Hexagonal TiMoN2 from first principles

The starting structure is that of MoN (P6_3/mmc), with 1/2 of the Mo replaced by Ti in one ordered arrangement.

Our DFT code relaxed the cell in PBEsol, with our DFT code's soft PAW datasets, plane waves to 420 eV, Gaussian smearing of 0.1 eV. A copy was also relaxed with the machine-learned potential SevenNet-l3i5 and LDA (VASP).

Computing times, on virtual CPUs of a shared Intel Xeon (Granite Rapids) server
Method | k-points | One run
PBEsol (our DFT code) | 14×14×3 | 26 s on 1 CPU
LDA (VASP) | 14×14×3 | not given
r2SCAN (our DFT code) | 14×14×3 | 17 s on 1 CPU
SevenNet-l3i5 | n/a | under 1 s on 1 CPU
One run is the wall time to compute the 8-atom cell from scratch, at fixed geometry with those k-points, plus any analysis of its bands, orbitals and charges, which differs between methods.

The density of states is a broadened average over interpolated bands, and can be 20% or more from the value at the Fermi level itself.

The crystal is hexagonal (P63/mmc). Its primitive cell in extended XYZ format, in Å:
8
Lattice="2.832 0 0 -1.416 2.4526 0 0 0 11.079" pbc="T T T"
N 0 1.635 4.125
N 1.416 0.818 6.954
N 1.416 0.818 9.665
N 0 1.635 1.414
Ti 0 0 2.77
Ti 0 0 8.309
Mo 0 0 5.54
Mo 0 0 0

At 0 K, PBEsol finds no imaginary vibration at the zone centre, though SevenNet-l3i5 finds it unstable, with imaginary vibration at the zone centre (down to 156i cm⁻¹).

Property | PBEsol | SevenNet-l3i5 | LDA
Formation energy (eV/atom) | −1.135 | −0.953 | −1.390
Volume per atom (Å³) | 9.62 | 10.05 | 9.47
Bulk modulus (GPa) | 332 | 253 | n/a
Density of states at E_F (states/eV per atom) | 0.59 | n/a | 0.59
Shear modulus (GPa) | 223 | 90 | n/a
Highest phonon at Γ (cm⁻¹) | 625 | 558 | n/a

It has no band gap in PBEsol, and the states at the Fermi level are mainly Ti d and Mo d.